Relaxed structures: Ca5Mg

In Ca5Mg, every Ca atom was replaced by Sr or Ba. Each began in the structure of Ca5Mg, and the atoms and the lattice relaxed within its symmetry.

Sr5Mg (P4/mmm), relaxed in PBEsol:
{"group": "P4/mmm", "cell": {"a": 4.181, "c": 15.974}, "sites": [["Mg", "1d", 0.5, 0.5, 0.5], ["Sr", "1a", 0, 0, 0], ["Sr", "2g", 0, 0, 0.3743], ["Sr", "2h", 0.5, 0.5, 0.1874]]}

Sr5Mg (P4/mmm), held on the lattice of Ca5Mg, relaxed in r2SCAN:
{"group": "P4/mmm", "cell": {"a": 4.015, "c": 14.647}, "sites": [["Mg", "1d", 0.5, 0.5, 0.5], ["Sr", "1a", 0, 0, 0], ["Sr", "2g", 0, 0, 0.3716], ["Sr", "2h", 0.5, 0.5, 0.1854]]}

Sr5Mg (P4/mmm), held on the lattice of Ca5Mg, relaxed in PBEsol:
{"group": "P4/mmm", "cell": {"a": 3.936, "c": 14.469}, "sites": [["Mg", "1d", 0.5, 0.5, 0.5], ["Sr", "1a", 0, 0, 0], ["Sr", "2g", 0, 0, 0.3687], ["Sr", "2h", 0.5, 0.5, 0.1838]]}
